Computed properties of CsZnSb (R3m)

The starting structure is a calculated one from the Alexandria database (agm003153569).

How was it computed?
r2SCAN: meta-GGA DFT (VASP), gave the structure
HSE06: hybrid DFT (VASP), at the r2SCAN geometry

Computing times, on virtual CPUs of a shared Intel Xeon server
Method | k-points | One run
r2SCAN (VASP) | 10×10×10 | not given
SCAN (GPAW) | 10×10×10 | 8 min on 4 CPUs
TASK (GPAW) | 10×10×10 | 4.6 min on 2 CPUs
TPSSh (VASP) | 6×6×6 | not given
HSE06 (VASP) | 10×10×10 | not given
One run is the wall time to compute the 3-atom cell from scratch, at fixed geometry with those k-points, plus any analysis of its bands, orbitals and charges, which differs between methods. HSE06 (VASP) takes its exact exchange from every second k-point along each axis.

Spin-orbit coupling is left out of the properties listed below, though the crystal holds Sb. For the thermal conductivity, force constants were fitted to randomly displaced supercells, with k-meshes of their own, for the phonons' Boltzmann equation with three-phonon, four-phonon and isotope scattering. The crystal is perfect, ordered and at its 0 K volume, and conduction and scattering by electrons are left out. With r2SCAN or PBEsol, half of about 90 measured crystals came within a fifth and nine in ten within a factor of 2, not counting the softest and most anharmonic, for which no value is given. Where no program gave Born charges under r2SCAN, PBEsol's were used, which in eleven tests changed a value by up to 4%.

Where are the atoms?
The crystal is trigonal (R3m). Its primitive cell in extended XYZ format, in Å:
3
Lattice="2.2785 3.9465 0 -2.2785 3.9465 0 0 -2.631 6.3314" pbc="T T T"
Zn 0 5.262 2.84
Sb 0 2.631 3.003
Cs 0 5.262 6.32

What does the calculation predict?
Band gap (eV): r2SCAN gives 0.82, HSE06 gives 1.15
Formation energy (eV/atom): r2SCAN gives −0.449
Volume per atom (Å³): r2SCAN gives 37.96
Mean lattice thermal conductivity at 300 K (W/(m K)): r2SCAN gives 1.69

In r2SCAN the valence edge is mainly Sb p and Zn p. LDA in the program GPAW disagrees on the band gap, giving 0.30 eV. All-electron PBEsol in the program FLEUR disagrees on the band gap, giving 0.42 eV.

What has been measured?
A sample of this composition has been made, with a cell that fits P63/mmc (Owens-Baird et al., 2020).

What is known of its stability?
At 0 K, PBEsol in the program VASP finds no imaginary vibration at the zone centre, though the machine-learned potential PET-OMat-S finds a vibration that is very soft or unstable.